Relaxed structures: SnSiO4

Hydrostatic pressure was applied to SnSiO4. The atoms and the lattice relaxed at each pressure.

SnSiO4 (C2), at 1.5 GPa, relaxed in PBE (VASP):
{"group": "C2", "cell": {"a": 5.146, "b": 9.314, "c": 8.702, "beta": 90.05}, "sites": [["O", "2a", 0, 0.3727, 0], ["O", "2b", 0, 0.6397, 0.5], ["O", "4c", 0.1023, 0.6901, 0.7963], ["O", "4c", 0.1656, 0.2924, 0.6576], ["O", "4c", 0.2172, 0.0154, 0.7227], ["Si", "4c", 0.1269, 0.6599, 0.3312], ["Sn", "4c", 0.125, 0.336, 0.2051]]}

SnSiO4 (C2), at 3 GPa, relaxed in PBE (VASP):
{"group": "C2", "cell": {"a": 5.013, "b": 9.223, "c": 8.483, "beta": 91.28}, "sites": [["O", "2a", 0, 0.6226, 0], ["O", "2b", 0, 0.3701, 0.5], ["O", "4c", 0.0794, 0.3117, 0.1961], ["O", "4c", 0.1523, 0.7047, 0.35], ["O", "4c", 0.1834, 0.9833, 0.273], ["Si", "4c", 0.1448, 0.3414, 0.6694], ["Sn", "4c", 0.1447, 0.6625, 0.7966]]}

SnSiO4 (C2), at 4.5 GPa, relaxed in PBE (VASP):
{"group": "C2", "cell": {"a": 4.903, "b": 9.165, "c": 8.303, "beta": 92.74}, "sites": [["O", "2a", 0, 0.6183, 0], ["O", "2b", 0, 0.3796, 0.5], ["O", "4c", 0.063, 0.313, 0.1904], ["O", "4c", 0.1456, 0.7027, 0.3551], ["O", "4c", 0.1572, 0.9819, 0.2673], ["Si", "4c", 0.1573, 0.3427, 0.6706], ["Sn", "4c", 0.1595, 0.6608, 0.7987]]}
